Relaxed structures: GaAlWO6

Biaxial strain was applied to GaAlWO6 in the (001) plane. Positive strain is tensile. The atoms and the rest of the lattice relaxed, so that the only stress is the imposed one.

GaAlWO6 (P-421m), -1% biaxial strain in the (001) plane, relaxed in PBE (Quantum ESPRESSO):
{"group": "P-42_1m", "cell": {"a": 4.542, "c": 8.908}, "sites": [["Al", "2c", 0, 0.5, 0.0832], ["Ga", "2c", 0, 0.5, 0.4114], ["O", "4e", 0.1953, 0.6953, 0.5911], ["O", "4e", 0.1979, 0.6979, 0.2398], ["O", "4e", 0.199, 0.699, 0.9172], ["W", "2c", 0, 0.5, 0.756]]}

GaAlWO6 (P-421m), -0.5% biaxial strain in the (001) plane, relaxed in PBE (Quantum ESPRESSO):
{"group": "P-42_1m", "cell": {"a": 4.565, "c": 8.88}, "sites": [["Al", "2c", 0, 0.5, 0.0835], ["Ga", "2c", 0, 0.5, 0.4113], ["O", "4e", 0.1951, 0.6951, 0.5911], ["O", "4e", 0.1982, 0.6982, 0.24], ["O", "4e", 0.1986, 0.6986, 0.9171], ["W", "2c", 0, 0.5, 0.756]]}

GaAlWO6 (P-421m), +0.5% biaxial strain in the (001) plane, relaxed in PBE (Quantum ESPRESSO):
{"group": "P-42_1m", "cell": {"a": 4.61, "c": 8.826}, "sites": [["Al", "2c", 0, 0.5, 0.0841], ["Ga", "2c", 0, 0.5, 0.411], ["O", "4e", 0.1946, 0.6946, 0.591], ["O", "4e", 0.1977, 0.6977, 0.917], ["O", "4e", 0.1986, 0.6986, 0.2402], ["W", "2c", 0, 0.5, 0.7558]]}

GaAlWO6 (P-421m), +1% biaxial strain in the (001) plane, relaxed in PBE (Quantum ESPRESSO):
{"group": "P-42_1m", "cell": {"a": 4.633, "c": 8.801}, "sites": [["Al", "2c", 0, 0.5, 0.0844], ["Ga", "2c", 0, 0.5, 0.4108], ["O", "4e", 0.1943, 0.6943, 0.591], ["O", "4e", 0.1973, 0.6973, 0.9169], ["O", "4e", 0.1988, 0.6988, 0.2403], ["W", "2c", 0, 0.5, 0.7557]]}

GaAlWO6 (P-421m), +1% biaxial strain in the (001) plane, other dimensions held, relaxed in PBE (Quantum ESPRESSO):
{"group": "P-42_1m", "cell": {"a": 4.633, "c": 8.852}, "sites": [["Al", "2c", 0, 0.5, 0.0843], ["Ga", "2c", 0, 0.5, 0.4107], ["O", "4e", 0.194, 0.694, 0.5913], ["O", "4e", 0.197, 0.697, 0.9166], ["O", "4e", 0.1987, 0.6987, 0.2402], ["W", "2c", 0, 0.5, 0.7557]]}
